Relaxed structures: FeNiB2

Films of FeNiB2 with (010) faces were cut to different thicknesses. Each has the bulk's composition, and bare surfaces. Indices refer to the conventional cell of the ordered crystal (P21/m). The in-plane lattice was held at the bulk's, and all atoms relaxed.

The (010) surface of FeNiB2 (P21/m), 6.0 Å film, relaxed in PBEsol (doubtful):
16
Lattice="5.1934 0 0 -0.1137 3.9196 0 0 0 17.5252" pbc="T T F"
B 2.771 1.512 6.544
B 0.191 0.428 6.56
Ni 0.827 2.386 6.57
Fe 3.432 3.496 6.603
Fe 1.665 0.5 7.968
Ni 4.218 1.478 8.04
B 2.348 2.477 7.987
B 4.896 3.434 8.007
B 0.184 0.486 9.519
B 2.732 1.443 9.538
Ni 0.862 2.441 9.485
Fe 3.414 3.42 9.557
Fe 1.648 0.423 10.922
Ni 4.253 1.533 10.955
B 2.309 2.408 10.981
B 4.888 3.491 10.965

The (010) surface of FeNiB2 (P21/m), 7.5 Å film, relaxed in PBEsol (doubtful):
20
Lattice="5.1934 0 0 -0.1137 3.9196 0 0 0 19.0336" pbc="T T F"
B 2.78 1.516 6.548
B 0.182 0.422 6.559
Ni 0.82 2.382 6.561
Fe 3.429 3.496 6.631
Fe 1.652 0.5 7.952
B 2.332 2.471 7.989
B 4.903 3.427 8.016
Ni 4.225 1.476 8.055
B 0.19 0.441 9.517
B 2.68 1.465 9.517
Ni 0.864 2.434 9.517
Fe 3.392 3.424 9.517
Ni 4.225 1.476 10.978
B 2.332 2.471 11.045
B 4.903 3.427 11.018
Fe 1.652 0.5 11.081
Fe 3.429 3.496 12.402
B 0.182 0.422 12.474
B 2.78 1.516 12.485
Ni 0.82 2.382 12.472

The (010) surface of FeNiB2 (P21/m), 9.1 Å film, relaxed in PBEsol (doubtful):
24
Lattice="5.1934 0 0 -0.1137 3.9196 0 0 0 20.5419" pbc="T T F"
B 2.778 1.518 6.545
B 0.188 0.425 6.557
Ni 0.826 2.386 6.56
Fe 3.433 3.501 6.614
Fe 1.659 0.503 7.959
Ni 4.228 1.48 8.046
B 2.338 2.478 7.986
B 4.906 3.432 8.012
B 0.182 0.449 9.521
B 2.688 1.471 9.513
Ni 0.854 2.437 9.523
Fe 3.401 3.426 9.508
Fe 1.679 0.493 11.034
Ni 4.226 1.482 11.019
B 2.391 2.449 11.029
B 4.897 3.47 11.021
B 0.174 0.487 12.53
Ni 0.852 2.44 12.496
B 2.742 1.442 12.556
Fe 3.42 3.417 12.583
Fe 1.647 0.418 13.928
Ni 4.254 1.533 13.981
B 2.302 2.402 13.997
B 4.892 3.495 13.985

The (010) surface of FeNiB2 (P21/m), 10.6 Å film, relaxed in PBEsol (doubtful):
28
Lattice="5.1934 0 0 -0.1137 3.9196 0 0 0 22.0503" pbc="T T F"
B 2.774 1.515 6.545
B 0.186 0.421 6.557
Ni 0.824 2.383 6.56
Fe 3.43 3.498 6.616
Fe 1.656 0.499 7.96
Ni 4.224 1.477 8.045
B 2.335 2.475 7.986
B 4.903 3.429 8.012
B 0.179 0.447 9.52
B 2.689 1.469 9.51
Ni 0.852 2.434 9.52
Fe 3.403 3.424 9.511
Fe 1.669 0.492 11.025
Ni 4.232 1.48 11.025
B 2.383 2.445 11.025
B 4.9 3.463 11.025
B 0.179 0.447 12.53
B 2.689 1.469 12.54
Ni 0.852 2.434 12.53
Fe 3.403 3.424 12.539
Ni 4.224 1.477 14.005
B 4.903 3.429 14.038
Fe 1.656 0.499 14.091
B 2.335 2.475 14.064
Fe 3.43 3.498 15.435
B 0.186 0.421 15.493
B 2.774 1.515 15.505
Ni 0.824 2.383 15.49
